Relaxed structures: CuAl3

One point defect at a time was put into CuAl3: Al vacancy (next to 8 Al and 4 Cu); Cu vacancy; Al-on-Cu antisite. The perfect cell has 32 atoms. Its lattice was held, and the atoms relaxed.

A neutral Al vacancy (next to 8 Al and 4 Cu) in CuAl3 (P4/mmm), 32-atom cell, relaxed in PBE (GPAW):
{"group": "I4mm", "cell": {"a": 7.921, "c": 15.455}, "sites": [["Al", "2a", 0, 0, 0.3909], ["Al", "2a", 0, 0, 0.612], ["Al", "2a", 0, 0, 0.8885], ["Al", "4b", 0, 0.5, 0.1116], ["Al", "4b", 0, 0.5, 0.3878], ["Al", "8c", 0.2404, 0.2404, 0.112], ["Al", "8c", 0.2495, 0.2495, 0.3888], ["Al", "8d", 0, 0.2482, 0.7482], ["Al", "8d", 0, 0.2484, 0.2494], ["Cu", "8d", 0, 0.2478, 0.9989], ["Cu", "8d", 0, 0.2505, 0.5023]]}

A neutral Cu vacancy in CuAl3 (P4/mmm), 32-atom cell, relaxed in PBE (GPAW):
{"group": "I4/mmm", "cell": {"a": 7.921, "c": 15.455}, "sites": [["Al", "4d", 0, 0.5, 0.25], ["Al", "4e", 0, 0, 0.2439], ["Al", "8f", 0.25, 0.25, 0.25], ["Al", "16n", 0, 0.2467, 0.1076], ["Al", "16n", 0, 0.2493, 0.3862], ["Cu", "2b", 0, 0, 0.5], ["Cu", "4c", 0, 0.5, 0], ["Cu", "8h", 0.2462, 0.2462, 0.5]]}

A neutral Al-on-Cu antisite in CuAl3 (P4/mmm), 32-atom cell, relaxed in PBE (GPAW):
{"group": "I4/mmm", "cell": {"a": 7.921, "c": 15.455}, "sites": [["Al", "2a", 0, 0, 0], ["Al", "4d", 0, 0.5, 0.25], ["Al", "4e", 0, 0, 0.2507], ["Al", "8f", 0.25, 0.25, 0.25], ["Al", "16n", 0, 0.2482, 0.388], ["Al", "16n", 0, 0.2559, 0.1179], ["Cu", "2b", 0, 0, 0.5], ["Cu", "4c", 0, 0.5, 0], ["Cu", "8h", 0.2447, 0.2447, 0]]}
